Ta3NbRu4 (P4/mmm)

The starting structure is that of TaRu (P4/mmm), with 1/4 of the Ta replaced by Nb in one ordered arrangement.

Method
Structure relaxed by r2SCAN in our DFT code. Relaxed separately: PBEsol (our DFT code), the machine-learned potential MACE-MPA-0 and the hybrid HSE06 (our DFT code).

Computing times, on virtual CPUs of a shared AMD EPYC server
Method | k-points | One run
r2SCAN (our DFT code) | 11×11×1 | 71 s on 1 CPU
r2SCAN (VASP) | 11×11×1 | not given
PBEsol (our DFT code) | 11×11×1 | 34 s on 1 CPU
OFR2 (VASP) | 11×11×1 | not given
r2SCAN+rVV10 (our DFT code) | 11×11×1 | 53 s on 1 CPU
HSE06 (our DFT code) | 10×10×1 | 45 s on 8 CPUs
MACE-MPA-0 | n/a | under 1 s on 1 CPU
One run is the wall time to compute the 16-atom cell from scratch, at fixed geometry with those k-points, plus any analysis of its bands, orbitals and charges, which differs between methods.

HSE06 tends to make a metal's bands too wide and its moments too large, so a GGA is often nearer to measurement. The density of states is a broadened average over interpolated bands, and can be 20% or more from the value at the Fermi level itself. The k-mesh alone can make changes of about 3% in the density of states, so its trend here is hardly resolved.

Structure
{"space_group": "P4/mmm (No. 123)", "abc_angstrom": [3.044, 3.044, 27.341], "angles": [90, 90, 90], "sites": [["Nb", "2h", 0.5, 0.5, 0.3746], ["Ru", "2g", 0, 0, 0.0585], ["Ru", "2g", 0, 0, 0.1902], ["Ru", "2g", 0, 0, 0.3059], ["Ru", "2g", 0, 0, 0.4426], ["Ta", "1c", 0.5, 0.5, 0], ["Ta", "2h", 0.5, 0.5, 0.1247], ["Ta", "2h", 0.5, 0.5, 0.2492], ["Ta", "1d", 0.5, 0.5, 0.5]]}

Stability
At 0 K, PBEsol finds no imaginary vibration at the zone centre.

Properties
Property | r2SCAN | PBEsol | MACE-MPA-0 | HSE06
Formation energy (eV/atom) | −0.341 | −0.273 | −0.297 | −0.462
Bulk modulus (GPa) | n/a | 260 | 208 | n/a
Density of states within 0.4 eV of E_F (states/eV per atom) | 0.77 | 0.85 | n/a | 0.59
Shear modulus (GPa) | n/a | 85 | 66 | n/a